Relaxed structures: WO3

Biaxial strain was applied to WO3 in the (001) plane. Positive strain is tensile. The atoms and the rest of the lattice relaxed, so that the only stress is the imposed one.

WO3 (P-421m), relaxed in SCAN+rVV10 (VASP):
{"group": "P-42_1m", "cell": {"a": 7.566, "c": 3.876}, "sites": [["O", "4e", 0.2444, 0.7444, 0.5119], ["O", "8f", 0.0062, 0.2509, 0.0046], ["W", "4e", 0.2308, 0.7308, 0.0568]]}

WO3 (P-421m), relaxed in B3LYP (our DFT code):
{"group": "P-42_1m", "cell": {"a": 7.591, "c": 3.944}, "sites": [["O", "4e", 0.243, 0.743, 0.5053], ["O", "8f", 0.0051, 0.2509, 0.0053], ["W", "4e", 0.2309, 0.7309, 0.0618]]}

WO3 (P-421m), relaxed in WC (SIESTA):
{"group": "P-42_1m", "cell": {"a": 7.601, "c": 3.874}, "sites": [["O", "4e", 0.2454, 0.7454, 0.5122], ["O", "8f", 0.0055, 0.2506, 0.0032], ["W", "4e", 0.2335, 0.7335, 0.0507]]}

WO3 (P-421m), -1.5% biaxial strain in the (001) plane, relaxed in PBEsol (our DFT code) (doubtful: the cell's symmetry or starting geometry may have kept it from a lower structure):
{"group": "P-42_1m", "cell": {"a": 7.461, "c": 3.962}, "sites": [["O", "4e", 0.2498, 0.7498, 0.5126], ["O", "8f", 0.0002, 0.25, 0.0001], ["W", "4e", 0.2497, 0.7497, 0.0711]]}

WO3 (P-421m), -1.5% biaxial strain in the (001) plane, relaxed in WC (SIESTA):
{"group": "P-42_1m", "cell": {"a": 7.485, "c": 3.956}, "sites": [["O", "4e", 0.2499, 0.2501, 0.484], ["O", "8f", 0.0001, 0.75, 0.9999], ["W", "4e", 0.2498, 0.2502, 0.9303]]}

WO3 (P-421m), -0.75% biaxial strain in the (001) plane, relaxed in PBEsol (our DFT code) (doubtful: the cell's symmetry or starting geometry may have kept it from a lower structure):
{"group": "P-42_1m", "cell": {"a": 7.518, "c": 3.932}, "sites": [["O", "4e", 0.25, 0.25, 0.4895], ["O", "8f", 0, 0.75, 0], ["W", "4e", 0.2499, 0.2501, 0.9358]]}

WO3 (P-421m), +0.75% biaxial strain in the (001) plane, relaxed in PBEsol (our DFT code):
{"group": "P-42_1m", "cell": {"a": 7.632, "c": 3.834}, "sites": [["O", "4e", 0.2471, 0.7471, 0.5091], ["O", "8f", 0.0044, 0.2511, 0.0038], ["W", "4e", 0.2303, 0.7303, 0.044]]}

WO3 (P-421m), +0.75% biaxial strain in the (001) plane, relaxed in r2SCAN (our DFT code):
{"group": "P-42_1m", "cell": {"a": 7.623, "c": 3.857}, "sites": [["O", "4e", 0.2462, 0.7462, 0.5082], ["O", "8f", 0.0044, 0.2512, 0.0049], ["W", "4e", 0.2294, 0.7294, 0.0507]]}

WO3 (P-421m), +0.75% biaxial strain in the (001) plane, relaxed in SCAN+rVV10 (VASP):
{"group": "P-42_1m", "cell": {"a": 7.622, "c": 3.833}, "sites": [["O", "4e", 0.2468, 0.7468, 0.5091], ["O", "8f", 0.005, 0.2512, 0.0038], ["W", "4e", 0.2297, 0.7297, 0.045]]}

WO3 (P-421m), +0.75% biaxial strain in the (001) plane, relaxed in B3LYP (our DFT code):
{"group": "P-42_1m", "cell": {"a": 7.654, "c": 3.897}, "sites": [["O", "4e", 0.2453, 0.7453, 0.5051], ["O", "8f", 0.0037, 0.2513, 0.0053], ["W", "4e", 0.2294, 0.7294, 0.0536]]}

WO3 (P-421m), +0.75% biaxial strain in the (001) plane, relaxed in HSE06 (our DFT code):
{"group": "P-42_1m", "cell": {"a": 7.594, "c": 3.864}, "sites": [["O", "4e", 0.2452, 0.7452, 0.5066], ["O", "8f", 0.0042, 0.2513, 0.0053], ["W", "4e", 0.2294, 0.7294, 0.0538]]}

WO3 (P-421m), +0.75% biaxial strain in the (001) plane, relaxed in WC (SIESTA):
{"group": "P-42_1m", "cell": {"a": 7.656, "c": 3.836}, "sites": [["O", "4e", 0.2473, 0.7473, 0.51], ["O", "8f", 0.0047, 0.2509, 0.003], ["W", "4e", 0.2315, 0.7315, 0.04]]}

WO3 (P-421m), +1.5% biaxial strain in the (001) plane, relaxed in PBEsol (our DFT code) (doubtful):
{"group": "P-42_1m", "cell": {"a": 7.689, "c": 3.794}, "sites": [["O", "4e", 0.2498, 0.2502, 0.4934], ["O", "8f", 0.0026, 0.2514, 0.0033], ["W", "4e", 0.2293, 0.7293, 0.0316]]}

WO3 (P-421m), +1.5% biaxial strain in the (001) plane, relaxed in r2SCAN (our DFT code):
{"group": "P-42_1m", "cell": {"a": 7.679, "c": 3.81}, "sites": [["O", "4e", 0.2495, 0.7495, 0.5068], ["O", "8f", 0.0027, 0.2515, 0.0043], ["W", "4e", 0.2283, 0.7283, 0.0393]]}

WO3 (P-421m), +1.5% biaxial strain in the (001) plane, relaxed in SCAN+rVV10 (VASP):
{"group": "P-42_1m", "cell": {"a": 7.679, "c": 3.794}, "sites": [["O", "4e", 0.2497, 0.7497, 0.5076], ["O", "8f", 0.0034, 0.2515, 0.0035], ["W", "4e", 0.2285, 0.7285, 0.0343]]}

WO3 (P-421m), +1.5% biaxial strain in the (001) plane, relaxed in B3LYP (our DFT code):
{"group": "P-42_1m", "cell": {"a": 7.711, "c": 3.848}, "sites": [["O", "4e", 0.2484, 0.7484, 0.5049], ["O", "8f", 0.002, 0.2516, 0.005], ["W", "4e", 0.2283, 0.7283, 0.0442]]}

WO3 (P-421m), +1.5% biaxial strain in the (001) plane, relaxed in HSE06 (our DFT code):
{"group": "P-42_1m", "cell": {"a": 7.65, "c": 3.816}, "sites": [["O", "4e", 0.2486, 0.7486, 0.5061], ["O", "8f", 0.0025, 0.2516, 0.005], ["W", "4e", 0.2283, 0.7283, 0.0438]]}

WO3 (P-421m), +1.5% biaxial strain in the (001) plane, relaxed in WC (SIESTA):
{"group": "P-42_1m", "cell": {"a": 7.713, "c": 3.796}, "sites": [["O", "4e", 0.2494, 0.2506, 0.4938], ["O", "8f", 0.0031, 0.2511, 0.0022], ["W", "4e", 0.2305, 0.7305, 0.0245]]}

WO3 (P-421m), +1.5% biaxial strain in the (001) plane, other dimensions held, relaxed in PBEsol (our DFT code):
{"group": "P-42_1m", "cell": {"a": 7.689, "c": 3.875}, "sites": [["O", "4e", 0.2469, 0.7469, 0.5054], ["O", "8f", 0.0029, 0.2512, 0.0042], ["W", "4e", 0.2302, 0.7302, 0.0461]]}

WO3 (P-421m), +1.5% biaxial strain in the (001) plane, other dimensions held, relaxed in r2SCAN (our DFT code):
{"group": "P-42_1m", "cell": {"a": 7.679, "c": 3.898}, "sites": [["O", "4e", 0.2461, 0.7461, 0.5042], ["O", "8f", 0.003, 0.2513, 0.0052], ["W", "4e", 0.2291, 0.7291, 0.052]]}

WO3 (P-421m), +1.5% biaxial strain in the (001) plane, other dimensions held, relaxed in SCAN+rVV10 (VASP):
{"group": "P-42_1m", "cell": {"a": 7.679, "c": 3.876}, "sites": [["O", "4e", 0.2466, 0.7466, 0.5055], ["O", "8f", 0.0036, 0.2513, 0.0042], ["W", "4e", 0.2295, 0.7295, 0.047]]}

WO3 (P-421m), +1.5% biaxial strain in the (001) plane, other dimensions held, relaxed in B3LYP (our DFT code):
{"group": "P-42_1m", "cell": {"a": 7.711, "c": 3.938}, "sites": [["O", "4e", 0.2455, 0.7455, 0.5007], ["O", "8f", 0.0023, 0.2514, 0.0055], ["W", "4e", 0.229, 0.729, 0.0544]]}

WO3 (P-421m), +1.5% biaxial strain in the (001) plane, other dimensions held, relaxed in HSE06 (our DFT code):
{"group": "P-42_1m", "cell": {"a": 7.65, "c": 3.903}, "sites": [["O", "4e", 0.2452, 0.7452, 0.5024], ["O", "8f", 0.0029, 0.2513, 0.0055], ["W", "4e", 0.2291, 0.7291, 0.0546]]}

WO3 (P-421m), +1.5% biaxial strain in the (001) plane, other dimensions held, relaxed in WC (SIESTA):
{"group": "P-42_1m", "cell": {"a": 7.713, "c": 3.875}, "sites": [["O", "4e", 0.2473, 0.7473, 0.507], ["O", "8f", 0.0034, 0.251, 0.0034], ["W", "4e", 0.2314, 0.7314, 0.0423]]}
